Relaxed structures: Sn2Si7C

One point defect at a time was put into Sn2Si7C: Si vacancy (site 1 of 7); C-on-Sn antisite (site 1 of 2); Sn vacancy (site 2 of 2). The perfect cell has 30 atoms. Its lattice was held, and the atoms relaxed.

Sn2Si7C (P1), relaxed in PBEsol (VASP):
30
Lattice="-1.4703 -3.7898 5.2309 1.4703 -7.5796 -5.2309 8.5471 1.8949 5.2572" pbc="T T T"
Si 4.613 -7.581 -1.457
Si 2.291 -7.579 -1.063
Si 2.291 -3.789 -1.063
Sn 2.083 -9.472 0.599
Sn 2.083 -5.682 0.599
Sn 2.083 -1.892 0.599
Si 5.657 -7.586 0.686
Si 5.657 -3.796 0.686
Si -0.358 -9.477 1.297
Si -0.358 -5.687 1.297
Si -0.358 -1.897 1.297
C 5.524 -5.683 1.644
C 5.524 -1.893 1.644
Si 3.811 -9.475 2.51
Si 3.811 -5.685 2.51
Si 3.811 -1.895 2.51
Si 9.14 -5.685 2.562
Si 6.819 -5.683 3.048
Si 6.819 -1.893 3.048
Si 3.142 -7.581 3.774
Si 3.142 -3.791 3.774
Si 0.821 -3.789 4.168
Sn 6.464 -7.577 4.691
Sn 6.464 -3.787 4.691
Sn 6.464 0.002 4.691
Si 4.186 -3.796 5.917
C 4.054 -1.893 6.874
Si 7.67 -5.685 7.793
Si 7.67 -1.895 7.793
Si 5.349 -1.893 8.279

A neutral Si vacancy (site 1 of 7) in Sn2Si7C (P1), 30-atom cell, relaxed in PBEsol (VASP) (doubtful: the result may have an error that comes from the set-up or the analysis):
29
Lattice="-1.4703 -3.7898 5.2309 1.4703 -7.5796 -5.2309 8.5471 1.8949 5.2572" pbc="T T T"
Si 4.185 -7.791 -1.303
Si 2.072 -3.712 -0.974
Si 1.887 -8.421 -0.779
Si 5.693 -4.853 0.07
Sn 2.072 -5.956 0.454
Sn 2.009 -1.527 0.503
Si 5.554 -7.758 0.626
Si -0.004 -9.473 1.261
C 5.434 -6.028 1.605
C 5.454 -1.179 1.77
Si 3.781 -1.689 2.391
Sn 3.4 -9.481 2.464
Si 3.727 -5.694 2.468
Si 9.121 -5.665 2.611
Si 6.823 -1.782 2.814
Si 6.751 -5.771 2.993
Si 3.164 -3.628 3.617
Si 2.893 -7.355 3.914
Si 0.819 -3.298 4.074
Sn 6.4 -3.693 4.508
Sn 6.397 0.096 4.612
Sn 6.578 -7.672 4.791
Si 4.172 -3.518 5.83
Si 8.184 -3.773 6.381
Si 8.128 0.101 6.473
C 4.083 -1.84 6.81
Si 7.69 -5.67 7.631
Si 7.756 -1.859 7.641
Si 5.423 -1.861 8.149

A neutral C-on-Sn antisite (site 1 of 2) in Sn2Si7C (P1), 30-atom cell, relaxed in PBEsol (VASP):
30
Lattice="-1.4703 -3.7898 5.2309 1.4703 -7.5796 -5.2309 8.5471 1.8949 5.2572" pbc="T T T"
Si 4.502 -7.563 -1.428
Si 2.177 -7.233 -0.7
Si 2.212 -4.172 -0.705
C 2.032 -5.701 0.54
Sn 2.051 -9.432 0.627
Si 5.634 -7.63 0.644
Si 5.615 -3.812 0.598
Sn 2.09 -1.942 0.578
Si 0.163 -5.748 1.22
Si 9.615 -3.825 1.356
Si -0.319 -1.794 1.44
C 5.279 -5.758 1.543
C 5.567 -1.795 1.68
Si 3.398 -5.726 2.111
Si 3.818 -9.511 2.529
Si 3.804 -1.866 2.508
Si -0.697 -7.579 2.596
Si 9.03 -5.605 2.741
Si 6.584 -5.628 2.987
Si 6.94 -1.789 3.038
Si 3.178 -3.857 3.638
Si 2.982 -7.606 3.69
Si 0.879 -3.768 4.183
Sn 6.472 -7.572 4.645
Sn 6.69 -3.736 4.739
Sn 6.518 0.08 4.768
Si 4.295 -3.829 5.856
C 4.061 -1.935 6.848
Si 7.832 -1.966 7.695
Si 5.437 -1.925 8.204

A neutral Sn vacancy (site 2 of 2) in Sn2Si7C (P1), 30-atom cell, relaxed in PBEsol (VASP):
29
Lattice="-1.4703 -3.7898 5.2309 1.4703 -7.5796 -5.2309 8.5471 1.8949 5.2572" pbc="T T T"
Si 4.888 -7.68 -1.315
Si 2.353 -3.643 -1.19
Si 2.475 -7.685 -1.053
Sn 2.158 -5.617 0.456
Si 5.743 -3.547 0.734
Sn 1.64 -1.93 0.658
Sn 2.064 -9.434 0.786
Si -0.266 -5.586 1.264
C 5.497 -1.778 1.61
C 5.543 -5.026 1.861
Si 3.852 -5.539 2.425
Si 3.718 -1.875 2.414
Si 9.169 -5.726 2.545
Si 3.931 -9.513 2.63
Si 6.781 -1.381 3.034
Si 6.826 -5.532 3.067
Si 2.994 -3.767 3.74
Si 3.277 -7.451 3.772
Si 0.697 -3.741 4.259
Sn 6.451 -7.762 4.536
Sn 6.47 -3.415 4.72
Si 4.995 -1.018 5.725
Si 4.12 -3.885 5.838
Si 7.395 -0.093 6.41
Si 8.098 -7.576 6.527
C 4.123 -2.277 6.954
Si 7.656 -5.595 7.709
Si 7.571 -1.942 7.877
Si 5.332 -2.631 8.452
